Relaxed structures: MoIr

Films of MoIr were cut with (110) or (101) faces. Each has the bulk's composition, and bare surfaces. Indices refer to the conventional cell of the ordered crystal (P4/mmm). On the cubic axes of the simpler crystal in which Mo and Ir aren't told apart, (110) is of the type {100} and (101) is of the type {111}. The in-plane lattice was held at the bulk's, and all atoms relaxed.

MoIr (P4/mmm), relaxed in r2SCAN:
{"group": "P4/mmm", "cell": {"a": 2.753, "c": 3.894}, "sites": [["Ir", "1d", 0.5, 0.5, 0.5], ["Mo", "1a", 0, 0, 0]]}

MoIr (P4/mmm), relaxed in PBEsol:
{"group": "P4/mmm", "cell": {"a": 2.739, "c": 3.878}, "sites": [["Ir", "1d", 0.5, 0.5, 0.5], ["Mo", "1a", 0, 0, 0]]}

MoIr (P4/mmm), relaxed in r2SCAN+D3(BJ)-ATM:
{"group": "P4/mmm", "cell": {"a": 2.747, "c": 3.887}, "sites": [["Ir", "1d", 0.5, 0.5, 0.5], ["Mo", "1a", 0, 0, 0]]}

The (110) surface of MoIr (P4/mmm), 9.7 Å film, relaxed in r2SCAN:
10
Lattice="3.8949 0 0 0 3.8929 0 0 0 20.7462" pbc="T T F"
Ir 1.947 0 6.581
Mo 0 1.946 6.583
Mo 0 0 8.37
Ir 1.947 1.946 8.432
Ir 1.947 0 10.373
Mo 0 1.946 10.373
Ir 1.947 1.946 12.314
Mo 0 0 12.376
Ir 1.947 0 14.165
Mo 0 1.946 14.163

The (110) surface of MoIr (P4/mmm), 9.7 Å film, relaxed in PBEsol:
10
Lattice="3.8782 0 0 0 3.8731 0 0 0 20.7462" pbc="T T F"
Ir 1.939 0 6.6
Mo 0 1.937 6.596
Mo 0 0 8.385
Ir 1.939 1.937 8.442
Ir 1.939 0 10.373
Mo 0 1.937 10.373
Ir 1.939 1.937 12.304
Mo 0 0 12.361
Ir 1.939 0 14.146
Mo 0 1.937 14.15

The (110) surface of MoIr (P4/mmm), 9.7 Å film, relaxed in r2SCAN+D3(BJ)-ATM:
10
Lattice="3.8872 0 0 0 3.8856 0 0 0 20.7462" pbc="T T F"
Ir 1.944 0 6.585
Mo 0 1.943 6.585
Mo 0 0 8.377
Ir 1.944 1.943 8.437
Ir 1.944 0 10.373
Mo 0 1.943 10.373
Ir 1.944 1.943 12.309
Mo 0 0 12.369
Ir 1.944 0 14.162
Mo 0 1.943 14.161

The (101) surface of MoIr (P4/mmm), 8.9 Å film, relaxed in r2SCAN:
8
Lattice="4.7694 0 0 0 2.7527 0 0 0 19.7113" pbc="T T F"
Mo 3.19 0 6.579
Ir 0.837 1.376 6.555
Mo 1.593 0 8.657
Ir 3.932 1.376 8.705
Ir 2.441 1.376 11.006
Mo 0.011 0 11.054
Mo 3.183 0 13.133
Ir 0.767 1.376 13.157

The (101) surface of MoIr (P4/mmm), 8.9 Å film, relaxed in PBEsol:
8
Lattice="4.7477 0 0 0 2.7387 0 0 0 19.7113" pbc="T T F"
Mo 3.178 0 6.587
Ir 0.839 1.369 6.573
Mo 1.585 0 8.671
Ir 3.918 1.369 8.713
Mo 0.012 0 11.04
Ir 2.426 1.369 10.998
Mo 3.166 0 13.124
Ir 0.757 1.369 13.138

The (101) surface of MoIr (P4/mmm), 8.9 Å film, relaxed in r2SCAN+D3(BJ)-ATM:
8
Lattice="4.7602 0 0 0 2.7476 0 0 0 19.7113" pbc="T T F"
Mo 3.184 0 6.583
Ir 0.836 1.374 6.559
Mo 1.589 0 8.662
Ir 3.927 1.374 8.71
Mo 0.011 0 11.049
Ir 2.433 1.374 11.002
Mo 3.177 0 13.128
Ir 0.765 1.374 13.153
